Relaxed structures: Cs2LiLaCl6

Hydrostatic pressure was applied to Cs2LiLaCl6. The atoms and the lattice relaxed at each pressure.

Cs2LiLaCl6 (Fm-3m), at 1 GPa, relaxed in PBE (Quantum ESPRESSO):
{"group": "Fm-3m", "cell": {"a": 10.674}, "sites": [["Cl", "24e", 0, 0, 0.2588], ["Cs", "8c", 0.25, 0.25, 0.25], ["La", "4a", 0, 0, 0], ["Li", "4b", 0, 0, 0.5]]}

Cs2LiLaCl6 (Fm-3m), at 2 GPa, relaxed in PBE (Quantum ESPRESSO):
{"group": "Fm-3m", "cell": {"a": 10.537}, "sites": [["Cl", "24e", 0, 0, 0.2606], ["Cs", "8c", 0.25, 0.25, 0.25], ["La", "4a", 0, 0, 0], ["Li", "4b", 0, 0, 0.5]]}

Cs2LiLaCl6 (Fm-3m), at 3 GPa, relaxed in PBE (Quantum ESPRESSO):
{"group": "Fm-3m", "cell": {"a": 10.423}, "sites": [["Cl", "24e", 0, 0, 0.2619], ["Cs", "8c", 0.25, 0.25, 0.25], ["La", "4a", 0, 0, 0], ["Li", "4b", 0, 0, 0.5]]}

Cs2LiLaCl6 (Fm-3m), at 4 GPa, relaxed in PBE (Quantum ESPRESSO):
{"group": "Fm-3m", "cell": {"a": 10.326}, "sites": [["Cl", "24e", 0, 0, 0.263], ["Cs", "8c", 0.25, 0.25, 0.25], ["La", "4a", 0, 0, 0], ["Li", "4b", 0, 0, 0.5]]}
